Triclinic Rb2SeSO5 from first principles

Rb2SeSO5 was modelled from Cs2Se2O5 (P1) by replacing 50% of the Se by S in an ordered pattern, then replacing Cs by Rb.

How was it computed?
Structure relaxed by HSE06 in our DFT code. Also run on that structure: G0W0@HSE06 (VASP). Relaxed separately: r2SCAN (our DFT code).

Computing times, on virtual CPUs of a shared AMD EPYC server
Method | k-points | One run
HSE06 (our DFT code) | 3×3×2 | 52 s on 1 CPU
r2SCAN (our DFT code) | 5×5×4 | 90 s on 1 CPU
r2SCAN+rVV10 (our DFT code) | 5×5×4 | 48 s on 1 CPU
DD-r2SCANH (VASP) | 3×3×2 | not given
G0W0@HSE06 (VASP) | 2×3×2 | not given
evGW0@r2SCAN (VASP) | 2×3×2 | not given
G0W0+BSE (VASP) | 6×6×4 | not given
One run is the wall time to compute the 9-atom cell from scratch, at fixed geometry with those k-points, plus any analysis of its bands, orbitals and charges, which differs between methods. One run of DD-r2SCANH (VASP) leaves out the run for its permittivity. Semilocal runs correct the energies, forces and stresses of HSE06 (our DFT code) for a coarse k-mesh, and a single run's time leaves them out. The time of a method with +BSE in its name includes its semilocal bands and screening, but not the run whose gap it borrows.

The G0W0@HSE06 gap is rough, as its basis and k-mesh aren't fully converged. The formation energy's elemental references include the S8 molecule. The HSE06 k-mesh is coarse, which can put its gap about 0.05 eV off.

Where are the atoms?
The crystal is triclinic (P1). Its primitive cell in extended XYZ format, in Å:
9
Lattice="5.5304 0.0589 0.534 0.1006 5.1746 -0.2974 2.0866 1.7536 7.014" pbc="T T T"
O 3.078 3.647 0.554
O 3.364 3.886 6.385
O 5.106 5.817 3.052
O 1.376 1.171 4.229
O 5.593 4.477 5.025
S 5.56 6.085 4.434
Se 4.98 4.015 6.689
Rb 0.229 4.806 -0.097
Rb 2.884 3.63 3.484

Se has 3 O at 1.65 to 1.83 Å; S has 3 O at 1.48 to 1.71 Å.

What does the calculation predict?
Property | HSE06 | G0W0@HSE06 | r2SCAN
Band gap (eV) | 5.32 | 7.39 | 4.19
Formation energy (eV/atom) | −1.398 | n/a | −1.493
Volume per atom (Å³) | 21.98 | n/a | 21.00

In HSE06 the gap is nearly direct. The self-consistent evGW0@r2SCAN in the program VASP gives a band gap of 7.35 eV. Local-orbital LDA in the program CP2K disagrees on the volume per atom, giving 19.27 Å³. TASK in the program GPAW has no result, as it didn't converge within the allowed steps. Excitons were added by the Bethe-Salpeter equation (G0W0+BSE, in VASP), on PBEsol bands moved rigidly to the gap of G0W0@HSE06. In tests, such excitons' binding energies lay up to 35% above those of published calculations. The ions are held still. In a polar crystal their screening weakens the real binding, at times severalfold if it is well under 1 eV. The equation's k-mesh and limited bands can put its refractive index 5% off, or 10% near the absorption edge. Too narrow a borrowed gap puts the excitons too low by as much, and an index too high. In G0W0+BSE, the lowest direct exciton's binding energy is 2.50 eV, the lowest bright exciton's energy is 4.92 eV and the mean refractive index at 589 nm is 1.58. The binding energy counts from the smallest direct gap, and that exciton is bright.

What is known of its stability?
At 0 K, HSE06 finds no imaginary vibration at the zone centre.